Hexagonal MgHf2B6 from first principles

MgHf2B6 was modelled from MgSc2B6 (P6/mmm) by replacing Sc by Hf.

The geometry is from r2SCAN (our DFT code, 500 eV cutoff) under symmetry constraints. Values from the hybrid HSE06 (our DFT code) follow a separate relaxation.

Computing times, on virtual CPUs of a shared AMD EPYC server
Method | k-points | One run
r2SCAN (our DFT code) | 7×7×9 | 24 s on 1 CPU
r2SCAN+SOC (VASP) | 7×7×9 | not given
MS-B86bl (VASP) | 7×7×9 | not given
HSE06 (our DFT code) | 7×7×9 | 41 s on 4 CPUs
One run is the wall time to compute the 9-atom cell from scratch, at fixed geometry with those k-points, plus any analysis of its bands, orbitals and charges, which differs between methods.

The resistivity is only the part that phonons cause in a perfect, ordered crystal, by the Boltzmann equation with harmonic phonons and no thermal expansion. In tests, half of 74 compounds measured 1.1 to 2 times r2SCAN's value, or 1.2 to 2.1 times PBEsol's, in part from their defects. A quarter measured more, carbides often several times as much, and a few about a third less than was computed. Spin-orbit coupling is left out, and can matter with Hf: in tests with Ta, W, Re, Ir and Pt, leaving it out put the resistivity 4 to 36% low. The mean over directions is the inverse of the mean conductivity, and is near a polycrystal's value. HSE06 tends to make a metal's bands too wide and its moments too large, so a GGA is often nearer to measurement.

The crystal is hexagonal (P6/mmm). Its primitive cell in JSON:
{"lattice_angstrom": [[5.4095, 0.0, 0.0], [-2.7048, 4.6848, 0.0], [0.0, 0.0, 3.4727]], "species": ["B", "B", "B", "B", "B", "B", "Mg", "Hf", "Hf"], "fractional": [[0.3336, 0.0, 0.5], [0.6664, 0.0, 0.5], [0.3336, 0.3336, 0.5], [0.6664, 0.6664, 0.5], [0.0, 0.3336, 0.5], [0.0, 0.6664, 0.5], [0.0, 0.0, 0.0], [0.3333, 0.6667, 0.0], [0.6667, 0.3333, 0.0]]}

Formation energy (eV/atom): r2SCAN gives −0.744, HSE06 gives −0.736
Volume per atom (Å³): r2SCAN gives 9.78, HSE06 gives 9.76
Resistivity from phonons at 300 K (mean over directions), in μΩ cm: r2SCAN gives 9.1
Bulk modulus (GPa): HSE06 gives 224

It has no band gap in r2SCAN, and the states at the Fermi level are mainly Hf d and B p. It has none in HSE06 either.

At 0 K, r2SCAN finds no imaginary vibration in a supercell of 144 atoms.